Relaxed structures: As2S3

One point defect at a time was put into a sheet of As2S3: S vacancy (site 1 of 6); As vacancy (site 3 of 4). The perfect cell has 20 atoms. Its lattice was held, and the atoms relaxed.

A sheet of As2S3, relaxed in PBEsol (VASP):
20
Lattice="-5.8869 8.4947 0 -5.8276 -8.5334 0 0 0 15.5966" pbc="T T F"
S -7.133 -5.159 6.519
S -11.045 -0.927 6.518
S -5.188 -0.908 6.518
S -7.163 3.355 6.519
As -7.787 -3.034 7.028
As -10.413 1.207 7.014
As -4.556 1.226 7.014
As -7.817 5.48 7.028
S -3.912 -3.762 7.833
S -8.419 0.48 7.81
S -2.561 0.499 7.81
S -3.942 4.752 7.833
As -7.492 -6.067 8.57
As -4.825 -1.797 8.578
As -7.521 2.447 8.57
As -4.855 6.717 8.578
S -5.467 -6.999 9.061
S -6.843 -2.742 9.072
S -5.496 1.515 9.061
S -6.873 5.772 9.072

A neutral S vacancy (site 1 of 6) in a sheet of As2S3, 20-atom cell, relaxed in PBEsol (VASP):
19
Lattice="-5.8869 8.4947 0 -5.8276 -8.5334 0 0 0 15.5966" pbc="T T F"
S -7.176 -5.136 6.52
S -10.871 -0.831 6.525
S -7.138 3.394 6.49
As -7.614 5.601 6.941
S -2.711 0.31 7.122
As -10.409 1.323 7.125
As -7.663 -3.002 7.165
As -5.015 0.196 7.297
S -3.886 -3.39 7.483
S -3.835 4.879 7.997
S -8.462 0.649 8.107
As -2.02 2.154 8.305
As -7.389 2.617 8.592
As -4.801 6.857 8.627
As -4.63 -1.738 8.879
S -5.799 -7.104 9.017
S -6.809 5.841 9.046
S -5.408 1.558 9.058
S -6.661 -2.685 9.194

A neutral As vacancy (site 3 of 4) in a sheet of As2S3, 20-atom cell, relaxed in PBEsol (VASP):
19
Lattice="-5.8869 8.4947 0 -5.8276 -8.5334 0 0 0 15.5966" pbc="T T F"
S -7.278 3.645 6.31
S -7.028 -5.588 6.545
S -5.452 7.683 6.478
S -5.234 -1.155 6.596
As -7.616 -3.344 6.849
As -4.47 0.967 6.895
As -10.659 1.204 7.16
As -2.056 -2.88 7.324
S -3.906 4.657 7.369
S -7.503 2.059 7.58
S -2.731 0.331 8.184
S -3.819 -3.8 8.395
As -4.718 6.629 8.355
S -5.755 1.735 8.622
As -5.009 -1.877 8.741
As -1.801 2.369 8.66
S -7.004 -2.968 8.992
S -5.614 -7.158 9.218
S -6.612 5.682 9.154
